Crystal record: Rb2Mg2PSb (P4mm)

This crystal was built from Na2Mg2PSb (P4mm) by replacing Na by Rb.

The geometry is from r2SCAN (VASP, 450 eV cutoff) under symmetry constraints. Single-point runs followed with G0W0@r2SCAN (VASP).

Computing times, on virtual CPUs of a shared Intel Xeon server
Method | k-points | One run
r2SCAN (VASP) | 5×5×3 | not given
TPSS (VASP) | 5×5×3 | not given
TASK (GPAW) | 5×5×3 | 3 min on 2 CPUs
M06 (VASP) | 3×3×2 | not given
HSE06 (VASP) | 3×3×2 | not given
G0W0@r2SCAN (VASP) | 3×3×2 | not given
evGW0@r2SCAN (VASP) | 3×3×2 | not given
One run is the wall time to compute the 6-atom cell from scratch, at fixed geometry with those k-points, plus any analysis of its bands, orbitals and charges, which differs between methods.

The G0W0@r2SCAN gap is rough, as its basis and k-mesh aren't fully converged. Spin-orbit coupling is left out of the properties listed below, though the crystal holds Sb. The formation energy's elemental references include orthorhombic P. For the thermal conductivity, force constants were fitted to randomly displaced supercells, with k-meshes of their own, for the phonons' Boltzmann equation with three-phonon, four-phonon and isotope scattering. The crystal is perfect, ordered and at its 0 K volume, and conduction and scattering by electrons are left out. With r2SCAN or PBEsol, half of about 90 measured crystals came within a fifth and nine in ten within a factor of 2, not counting the softest and most anharmonic, for which no value is given. Where no program gave Born charges under r2SCAN, PBEsol's were used, which in eleven tests changed a value by up to 4%. A random alloy can conduct several times less than an ordered one, and tens of times less if its masses differ widely. A learned potential lacks long-range dipole forces, and is typically 10 to 25% from DFT.

Property | Method and value
Band gap (eV) | r2SCAN gives 1.55, G0W0@r2SCAN gives 2.12
Formation energy (eV/atom) | r2SCAN gives −0.725
Volume per atom (Å³) | r2SCAN gives 30.38
Mean lattice thermal conductivity at 300 K (W/(m K)) | r2SCAN gives 2.33

In r2SCAN the gap is indirect; the valence edge is mainly Sb p and P p; the conduction edge is mainly P s, Rb s and Sb s. The self-consistent evGW0@r2SCAN in the program VASP gives a band gap of 2.17 eV. TASK in the program GPAW disagrees on the band gap, giving 2.79 eV. All-electron PBEsol in the program FLEUR disagrees on the band gap, giving 0.99 eV.

At 0 K, r2SCAN finds no imaginary vibration at the zone centre.

The crystal is tetragonal (P4mm). Its primitive cell in extended XYZ format, in Å:
6
Lattice="4.687 0 0 0 4.687 0 0 0 8.2984" pbc="T T T"
Rb 0 0 8.264
Rb 2.344 2.344 2.34
Mg 2.344 0 5.47
Mg 0 2.344 5.47
P 2.344 2.344 6.804
Sb 0 0 3.805